Relaxed structures: Mo3CrS4Se4

In Mo3CrS4Se4, one Mo atom in 9 (next to 6 S) was replaced by Sb or Ta. All runs used one cell of 36 atoms, in which the atoms and the lattice relaxed.

Sb substituting for Mo (next to 6 S) in Mo3CrS4Se4 (P3m1), 1 in 9, relaxed in rVV10:
{"group": "P31m", "cell": {"a": 5.749, "c": 25.156}, "sites": [["Cr", "3c", 0, 0.3331, 0.121], ["Mo", "1a", 0, 0, 0.886], ["Mo", "2b", "1/3", "2/3", 0.3699], ["Mo", "2b", "1/3", "2/3", 0.886], ["Mo", "3c", 0, 0.3333, 0.6229], ["S", "1a", 0, 0, 0.0658], ["S", "2b", "1/3", "2/3", 0.0658], ["S", "3c", 0, 0.3333, 0.9466], ["S", "3c", 0, 0.3674, 0.3062], ["S", "3c", 0, 0.3679, 0.4336], ["Sb", "1a", 0, 0, 0.3702], ["Se", "1a", 0, 0, 0.1846], ["Se", "1a", 0, 0, 0.5551], ["Se", "1a", 0, 0, 0.6905], ["Se", "2b", "1/3", "2/3", 0.1841], ["Se", "2b", "1/3", "2/3", 0.5555], ["Se", "2b", "1/3", "2/3", 0.6905], ["Se", "3c", 0, 0.3333, 0.8178]]}

Ta substituting for Mo (next to 6 S) in Mo3CrS4Se4 (P3m1), 1 in 9, spin-polarized, relaxed in rVV10:
{"group": "P31m", "cell": {"a": 5.672, "c": 25.232}, "sites": [["Cr", "3c", 0, 0.3332, 0.1215], ["Mo", "1a", 0, 0, 0.8862], ["Mo", "2b", "1/3", "2/3", 0.3699], ["Mo", "2b", "1/3", "2/3", 0.8862], ["Mo", "3c", 0, 0.3333, 0.6222], ["S", "1a", 0, 0, 0.0661], ["S", "2b", "1/3", "2/3", 0.0662], ["S", "3c", 0, 0.3333, 0.9472], ["S", "3c", 0, 0.3381, 0.3079], ["S", "3c", 0, 0.3382, 0.432], ["Se", "1a", 0, 0, 0.1851], ["Se", "1a", 0, 0, 0.5541], ["Se", "1a", 0, 0, 0.6902], ["Se", "2b", "1/3", "2/3", 0.1851], ["Se", "2b", "1/3", "2/3", 0.5542], ["Se", "2b", "1/3", "2/3", 0.6902], ["Se", "3c", 0, 0.3333, 0.8176], ["Ta", "1a", 0, 0, 0.3699]]}
